Relaxed structures: RuIrCu6Al8

The amount of Ni in RuIrCu6Al8 was varied, by putting it in place of one Cu atom (next to 8 Al and 6 Cu) in cells of 32 and 16 atoms. In each cell the atoms and the lattice relaxed.

Ni substituting for Cu (next to 8 Al and 6 Cu) in RuIrCu6Al8 (Cmmm), 8.33% Ni, relaxed in PBE (VASP):
32
Lattice="-6.0152 0 0 0 0 6.032 -3.0076 11.7839 -3.016" pbc="T T T"
Cu -6.015 5.907 -1.508
Cu -6.015 8.801 -1.508
Cu -3.008 8.849 -1.508
Al -4.485 1.456 0.003
Al -1.531 1.456 0.003
Al -4.501 4.422 -0.025
Al -1.514 4.422 -0.025
Al -7.556 7.362 -0.023
Al -4.474 7.362 -0.023
Al -7.487 10.328 0.002
Al -4.543 10.328 0.002
Ir -6.015 0.003 1.508
Ru -3.008 0 1.508
Cu -6.015 2.991 1.508
Cu -3.008 2.983 1.508
Cu -6.015 5.902 1.508
Cu -3.008 5.878 1.508
Cu -6.015 8.763 1.508
Cu -3.008 8.836 1.508
Ru -6.015 11.782 1.508
Al -4.485 1.456 3.013
Al -1.531 1.456 3.013
Al -4.501 4.422 3.041
Al -1.514 4.422 3.041
Al -7.556 7.362 3.039
Al -4.474 7.362 3.039
Al -7.487 10.328 3.014
Al -4.543 10.328 3.014
Ir 0 -0.001 4.524
Cu -6.015 2.946 4.524
Cu -3.008 2.967 4.524
Ni -3.008 5.88 4.524

Ni substituting for Cu (next to 8 Al and 6 Cu) in RuIrCu6Al8 (Cmmm), 16.7% Ni, relaxed in PBE (VASP):
16
Lattice="0 0 -3.0048 -6.0093 0 0 -3.0047 11.7494 0" pbc="T T T"
Ir -6.009 0.003 -1.502
Cu -6.009 2.989 -1.502
Cu -3.005 2.969 -1.502
Cu -6.009 5.885 -1.502
Ni -3.005 5.865 -1.502
Cu -6.009 8.732 -1.502
Cu -3.005 8.81 -1.502
Ru -6.009 11.747 -1.502
Al -4.481 1.461 0
Al -1.528 1.461 0
Al -4.472 4.439 0
Al -1.537 4.439 0
Al -7.569 7.311 0
Al -4.45 7.311 0
Al -7.478 10.287 0
Al -4.541 10.287 0
